Relaxed structures: Ni5AuAgIn5

In Ni5AuAgIn5, one Ni atom in 15 (site 1 of 3) was replaced by Cu or Pt. All runs used one cell of 36 atoms, in which the atoms and the lattice relaxed.

Ni5AuAgIn5 (Cm), relaxed in r2SCAN:
{"group": "Cm", "cell": {"a": 8.994, "b": 5.372, "c": 8.771, "beta": 90.29}, "sites": [["Ag", "2a", 0.0025, 0.5, 0.0048], ["Au", "2a", 0.1934, 0.5, 0.254], ["In", "2a", 0.18, 0.5, 0.7446], ["In", "2a", 0.3123, 0, 0.2576], ["In", "2a", 0.3221, 0, 0.7418], ["In", "2a", 0.4961, 0.5, 0.4941], ["In", "2a", 0.4981, 0.5, 0.0073], ["Ni", "2a", 0.0023, 0.5, 0.4997], ["Ni", "4b", 0.2462, 0.2511, 0.5017], ["Ni", "4b", 0.2505, 0.2466, 0.9963]]}

Ni5AuAgIn5 (Cm), relaxed in r2SCAN+rVV10:
{"group": "Cm", "cell": {"a": 8.948, "b": 5.349, "c": 8.731, "beta": 90.28}, "sites": [["Ag", "2a", 0.0024, 0.5, 0.0044], ["Au", "2a", 0.1929, 0.5, 0.2539], ["In", "2a", 0.1798, 0.5, 0.7446], ["In", "2a", 0.3131, 0, 0.2574], ["In", "2a", 0.3222, 0, 0.742], ["In", "2a", 0.4961, 0.5, 0.4934], ["In", "2a", 0.498, 0.5, 0.0089], ["Ni", "2a", 0.0023, 0.5, 0.4993], ["Ni", "4b", 0.2462, 0.2509, 0.5016], ["Ni", "4b", 0.2504, 0.2467, 0.9965]]}

Ni5AuAgIn5 (Cm), relaxed in HSE06:
{"group": "Cm", "cell": {"a": 9.016, "b": 5.405, "c": 8.748, "beta": 90.42}, "sites": [["Ag", "2a", 0.0033, 0.5, 0.0065], ["Au", "2a", 0.198, 0.5, 0.2533], ["In", "2a", 0.1801, 0.5, 0.7447], ["In", "2a", 0.3106, 0, 0.2588], ["In", "2a", 0.322, 0, 0.7412], ["In", "2a", 0.495, 0.5, 0.4946], ["In", "2a", 0.4969, 0.5, 0.0051], ["Ni", "2a", 0.0019, 0.5, 0.5008], ["Ni", "4b", 0.2455, 0.2505, 0.5029], ["Ni", "4b", 0.2506, 0.2443, 0.9946]]}

Cu substituting for Ni (site 1 of 3) in Ni5AuAgIn5 (Cm), 1 in 15, relaxed in r2SCAN:
36
Lattice="-0.0166 0.0134 8.7852 9.0118 -0.0208 -0.0174 -4.5244 8.068 0.0209" pbc="T T T"
Ag 0.014 2.673 0.043
In 4.486 2.665 0.045
Ag 4.514 5.359 0.031
In 8.953 -0.013 0.079
In 0.017 5.341 0.065
Ag -0.006 8.036 0.051
Au 6.227 -0.011 2.219
Au 1.722 2.691 2.23
In 7.3 2.677 2.243
In 2.852 0.039 2.295
Au -2.81 5.382 2.259
In 2.802 5.373 2.262
In 8.972 -0.008 4.318
In 4.459 2.69 4.342
In -0.054 5.388 4.349
Ni 4.533 0.003 4.385
Ni 6.72 1.333 4.393
Ni 2.199 1.373 4.41
Ni 0.005 2.7 4.394
Ni 2.199 4.029 4.408
Ni 6.719 4.018 4.39
Ni 4.499 5.375 4.38
Ni -2.31 6.727 4.425
Ni 2.199 6.726 4.412
In 2.906 0.022 6.491
In 1.601 2.688 6.549
In 7.393 2.68 6.508
In -2.927 5.363 6.525
In 2.88 5.378 6.519
In 1.591 8.059 6.552
Ni 6.728 1.36 8.739
Ni 2.229 1.313 8.76
Ni -2.265 4.036 8.76
Ni 2.247 4.033 8.752
Cu -2.283 6.735 8.796
Ni 2.224 6.7 8.76

Cu substituting for Ni (site 1 of 3) in Ni5AuAgIn5 (Cm), 1 in 15, relaxed in PBEsol:
36
Lattice="-0.015 0.0123 8.7389 8.9632 -0.0192 -0.0158 -4.4987 8.011 0.0191" pbc="T T T"
Ag 0.011 2.655 0.027
Ag 4.488 5.323 0.019
Ag -0.007 7.981 0.037
In 8.909 -0.012 0.118
In 4.464 2.648 0.069
In 0.017 5.306 0.1
Au 6.165 -0.011 2.21
Au 1.678 2.671 2.22
In 7.287 2.659 2.227
Au -2.821 5.343 2.246
In 2.81 5.334 2.245
In 2.858 0.039 2.274
In 8.929 -0.007 4.287
In 4.442 2.671 4.311
In -0.047 5.349 4.315
Ni 4.507 0.003 4.357
Ni 6.689 1.324 4.368
Ni 2.195 1.36 4.382
Ni 0.004 2.68 4.362
Ni 2.194 4.001 4.381
Ni 6.688 3.992 4.363
Ni 4.475 5.338 4.351
Ni -2.29 6.68 4.395
Ni 2.195 6.677 4.384
In 2.896 0.021 6.462
In 1.587 2.669 6.51
In 7.36 2.663 6.477
In -2.916 5.326 6.488
In 2.87 5.34 6.488
In 1.581 8.003 6.515
Ni 2.217 1.309 8.719
Ni 6.692 1.346 8.699
Ni -2.253 4.01 8.718
Ni 2.234 4 8.712
Ni 2.212 6.657 8.718
Cu -2.27 6.684 8.75

Cu substituting for Ni (site 1 of 3) in Ni5AuAgIn5 (Cm), 1 in 15, relaxed in r2SCAN+rVV10:
36
Lattice="-0.0155 0.0131 8.7447 8.9657 -0.0202 -0.0163 -4.5009 8.0317 0.0201" pbc="T T T"
Ag 0.013 2.661 0.038
Ag 4.49 5.335 0.028
Ag -0.006 8 0.046
In 8.908 -0.013 0.099
In 4.462 2.653 0.062
In 0.014 5.318 0.083
Au 6.19 -0.011 2.209
Au 1.705 2.678 2.22
In 7.273 2.665 2.232
In 2.795 5.349 2.25
Au -2.798 5.358 2.246
In 2.844 0.038 2.28
In 8.927 -0.007 4.294
In 4.438 2.678 4.316
In -0.052 5.363 4.323
Ni 4.509 0.004 4.362
Ni 6.687 1.328 4.373
Ni 2.191 1.365 4.388
Ni 0.005 2.688 4.369
Ni 2.189 4.012 4.387
Ni 6.686 4.001 4.369
Ni 4.477 5.351 4.356
Ni -2.296 6.698 4.403
Ni 2.19 6.694 4.39
In 2.893 0.021 6.463
In 1.592 2.676 6.517
In 7.358 2.669 6.479
In -2.913 5.34 6.495
In 2.868 5.354 6.49
In 1.584 8.023 6.521
Ni 2.217 1.309 8.721
Ni 6.694 1.353 8.701
Ni -2.254 4.018 8.72
Ni 2.235 4.014 8.713
Ni 2.212 6.67 8.72
Cu -2.271 6.705 8.753

Cu substituting for Ni (site 1 of 3) in Ni5AuAgIn5 (Cm), 1 in 15, relaxed in HSE06:
36
Lattice="-0.0262 0.0177 8.765 9.0223 -0.0252 -0.0273 -4.5335 8.1362 0.0297" pbc="T T T"
In 4.48 2.681 0.02
In 0.019 5.375 0.043
Ag 4.522 5.399 0.038
In 8.939 -0.016 0.052
Ag 0.02 2.691 0.059
Ag -0.003 8.096 0.067
Au 6.275 -0.012 2.202
Au 1.771 2.715 2.217
In 7.286 2.698 2.239
In 2.844 0.048 2.307
Au -2.784 5.43 2.259
In 2.785 5.42 2.267
In 8.966 -0.008 4.306
In 4.447 2.715 4.334
In -0.073 5.436 4.345
Ni 4.533 0.006 4.381
Ni 6.717 1.349 4.386
Ni 2.189 1.387 4.408
Ni -0.005 2.727 4.395
Ni 6.715 4.043 4.382
Ni 2.187 4.068 4.407
Ni 4.492 5.421 4.375
Ni -2.327 6.792 4.431
Ni 2.187 6.778 4.412
In 2.901 0.027 6.463
In 1.601 2.711 6.535
In 7.388 2.702 6.482
In -2.938 5.405 6.507
In 2.869 5.424 6.497
In 1.59 8.127 6.54
Ni 2.22 1.307 8.726
Ni 6.721 1.386 8.698
Ni -2.275 4.068 8.731
Ni 2.242 4.077 8.715
Ni 2.213 6.743 8.728
Cu -2.299 6.803 8.776

Pt substituting for Ni (site 1 of 3) in Ni5AuAgIn5 (Cm), 1 in 15, relaxed in r2SCAN:
36
Lattice="-0.0254 -0.0087 8.8029 9.0567 0.0085 -0.0264 -4.5207 8.0728 0.0052" pbc="T T T"
Ag 4.612 0.048 0.037
Ag 0.025 2.699 0.034
In 4.527 2.706 0.04
In 0.052 5.375 0.047
Ag 4.501 5.364 0.022
In 8.991 0.031 0.063
Au 6.317 0.004 2.22
Au 1.722 2.692 2.229
In 7.366 2.699 2.247
In 2.868 0.026 2.296
Au -2.882 5.32 2.286
In 2.812 5.374 2.259
In 4.481 2.686 4.334
In 4.49 8.07 4.327
Ni 6.753 1.34 4.397
Ni 2.205 1.363 4.405
Ni 0.008 2.686 4.398
Ni 2.209 4.024 4.406
Ni 6.75 4.028 4.399
In -0.049 5.378 4.353
Ni 4.517 5.374 4.388
Ni -2.312 6.708 4.409
Ni 2.222 6.73 4.403
Ni 0.042 8.068 4.384
In 2.946 0.024 6.476
In 6.163 0.005 6.535
In 1.602 2.687 6.543
In 7.438 2.693 6.505
In -2.965 5.345 6.521
In 2.882 5.376 6.512
Ni 6.783 1.39 8.749
Ni 2.265 1.369 8.759
Ni 2.25 4.029 8.757
Ni 6.774 4.013 8.751
Pt -2.272 6.749 8.762
Ni 2.253 6.708 8.753

Pt substituting for Ni (site 1 of 3) in Ni5AuAgIn5 (Cm), 1 in 15, relaxed in PBEsol:
36
Lattice="-0.0234 -0.006 8.7572 9.0068 0.0056 -0.0244 -4.4984 8.0192 0.0066" pbc="T T T"
Ag 4.581 0.043 0.021
Ag 0.021 2.679 0.021
Ag 4.472 5.327 0.01
In 8.943 0.028 0.105
In 4.503 2.685 0.073
In 0.054 5.337 0.074
Au 6.246 0.004 2.212
Au 1.679 2.674 2.221
In 7.347 2.681 2.231
In 2.817 5.337 2.244
In 2.879 0.032 2.278
Au -2.891 5.287 2.273
In 4.462 2.669 4.304
In -0.045 5.343 4.323
In 4.468 8.015 4.298
Ni 6.723 1.333 4.372
Ni 2.2 1.353 4.38
Ni 0.006 2.669 4.369
Ni 2.201 3.998 4.382
Ni 6.718 4 4.375
Ni 4.488 5.338 4.361
Ni -2.295 6.666 4.38
Ni 2.214 6.684 4.379
Ni 0.039 8.016 4.358
In 2.936 0.024 6.446
In 6.127 0.005 6.499
In 1.589 2.667 6.509
In 7.402 2.675 6.477
In -2.956 5.311 6.484
In 2.868 5.339 6.484
Ni 2.249 1.36 8.723
Ni 6.743 1.375 8.711
Ni 2.237 3.996 8.719
Ni 6.736 3.991 8.713
Pt -2.262 6.699 8.724
Ni 2.239 6.67 8.717

Pt substituting for Ni (site 1 of 3) in Ni5AuAgIn5 (Cm), 1 in 15, relaxed in r2SCAN+rVV10:
36
Lattice="-0.0242 -0.0081 8.762 9.0112 0.0081 -0.0252 -4.4984 8.0372 0.0051" pbc="T T T"
Ag 4.587 0.048 0.031
Ag 0.024 2.687 0.028
Ag 4.476 5.339 0.015
In 8.945 0.03 0.08
In 4.505 2.694 0.061
In 0.053 5.351 0.065
Au 6.279 0.006 2.209
Au 1.705 2.68 2.219
In 7.339 2.688 2.235
In 2.806 5.35 2.247
In 2.864 0.028 2.283
Au -2.877 5.296 2.274
In 4.46 2.674 4.308
In -0.048 5.355 4.326
In 4.468 8.034 4.305
Ni 6.722 1.337 4.376
Ni 2.196 1.355 4.384
Ni 0.007 2.675 4.374
Ni 2.199 4.007 4.385
Ni 6.718 4.01 4.379
Ni 4.492 5.35 4.366
Ni -2.299 6.68 4.386
Ni 2.212 6.699 4.381
Ni 0.042 8.033 4.36
In 2.936 0.024 6.447
In 6.133 0.005 6.504
In 1.593 2.673 6.513
In 7.403 2.682 6.478
In -2.952 5.322 6.489
In 2.866 5.351 6.484
Ni 2.253 1.362 8.721
Ni 6.748 1.383 8.711
Ni 2.239 4.009 8.719
Ni 6.74 3.997 8.713
Pt -2.261 6.718 8.723
Ni 2.242 6.681 8.715

Pt substituting for Ni (site 1 of 3) in Ni5AuAgIn5 (Cm), 1 in 15, relaxed in HSE06:
36
Lattice="-0.0352 -0.0117 8.7819 9.0754 0.0088 -0.0364 -4.5298 8.12 0.0075" pbc="T T T"
In 9.002 0.031 0.04
Ag 0.03 2.716 0.047
In 4.529 2.723 0.01
In 0.046 5.408 0.024
Ag 4.517 5.398 0.028
Ag 4.625 0.048 0.052
Au 1.761 2.706 2.215
In 7.363 2.714 2.243
Au 1.845 8.122 2.209
In 2.848 0.019 2.298
Au -2.849 5.355 2.274
In 2.802 5.401 2.258
In 4.477 2.702 4.318
In -0.063 5.406 4.345
In 4.485 8.116 4.315
Ni 6.757 1.348 4.39
Ni 2.204 1.365 4.403
Ni -0.003 2.699 4.397
Ni 2.203 4.047 4.401
Ni 6.752 4.049 4.391
Ni 4.519 5.402 4.379
Ni -2.325 6.75 4.409
Ni 2.217 6.764 4.398
Ni 0.031 8.115 4.381
In 2.941 0.02 6.454
In 6.169 0.004 6.514
In 1.596 2.701 6.524
In 7.443 2.707 6.476
In -2.974 5.379 6.507
In 2.879 5.404 6.486
Ni 2.261 1.359 8.715
Ni 6.788 1.406 8.707
Ni 6.78 4.034 8.705
Ni 2.247 4.058 8.715
Ni 2.249 6.735 8.712
Pt -2.286 6.793 8.732
